Relaxed structures: PtS

In PtS, one Pt atom in 16 was replaced by V or Nb. All runs used one cell of 32 atoms, in which the atoms and the lattice relaxed.

V substituting for Pt in PtS (P42/mmc), 1 in 16, spin-polarized, relaxed in r2SCAN (VASP):
{"group": "Fmmm", "cell": {"a": 12.314, "b": 13.917, "c": 14.041}, "sites": [["Pt", "4a", 0, 0, 0], ["Pt", "8c", 0, 0.25, 0.25], ["Pt", "8h", 0, 0.2437, 0.5], ["Pt", "8i", 0, 0, 0.2492], ["Pt", "32p", 0.2473, 0.1252, 0.1275], ["S", "16n", 0.1235, 0, 0.1254], ["S", "16n", 0.1288, 0, 0.3707], ["S", "32p", 0.1246, 0.2477, 0.3745], ["V", "4b", 0, 0, 0.5]]}

V substituting for Pt in PtS (P42/mmc), 1 in 16, spin-polarized, relaxed in PBEsol (VASP):
{"group": "Fmmm", "cell": {"a": 12.237, "b": 13.815, "c": 13.907}, "sites": [["Pt", "4a", 0, 0, 0], ["Pt", "8c", 0, 0.25, 0.25], ["Pt", "8h", 0, 0.2429, 0.5], ["Pt", "8i", 0, 0, 0.2504], ["Pt", "32p", 0.2473, 0.1251, 0.1273], ["S", "16n", 0.1233, 0, 0.1258], ["S", "16n", 0.1284, 0, 0.3724], ["S", "32p", 0.1247, 0.2475, 0.3744], ["V", "4b", 0, 0, 0.5]]}

Nb substituting for Pt in PtS (P42/mmc), 1 in 16, spin-polarized, relaxed in r2SCAN (VASP):
{"group": "Fmm2", "cell": {"a": 12.268, "b": 13.982, "c": 14.059}, "sites": [["Nb", "4a", 0, 0, 0.1871], ["Pt", "4a", 0, 0, 0.3769], ["Pt", "4a", 0, 0, 0.6258], ["Pt", "4a", 0, 0, 0.8713], ["Pt", "8c", 0, 0.2482, 0.8773], ["Pt", "8c", 0, 0.2488, 0.1241], ["Pt", "16e", 0.2493, 0.1258, 0.2502], ["Pt", "16e", 0.2499, 0.122, 0.5001], ["S", "16e", 0.1249, 0.1243, 0.1243], ["S", "16e", 0.1251, 0.1251, 0.6254], ["S", "16e", 0.1255, 0.1238, 0.8748], ["S", "16e", 0.1257, 0.1275, 0.3766]]}

Nb substituting for Pt in PtS (P42/mmc), 1 in 16, spin-polarized, relaxed in PBEsol (VASP) (doubtful):
{"group": "Fmm2", "cell": {"a": 12.132, "b": 13.854, "c": 13.975}, "sites": [["Nb", "4a", 0, 0, 0.191], ["Pt", "4a", 0, 0, 0.3788], ["Pt", "4a", 0, 0, 0.6275], ["Pt", "4a", 0, 0, 0.8676], ["Pt", "8c", 0, 0.2478, 0.8774], ["Pt", "8c", 0, 0.2488, 0.1226], ["Pt", "16e", 0.2471, 0.1244, 0.2498], ["Pt", "16e", 0.2496, 0.1188, 0.0008], ["S", "16e", 0.1219, 0.1217, 0.1238], ["S", "16e", 0.1252, 0.1278, 0.3772], ["S", "16e", 0.126, 0.1248, 0.6257], ["S", "16e", 0.1264, 0.123, 0.874]]}
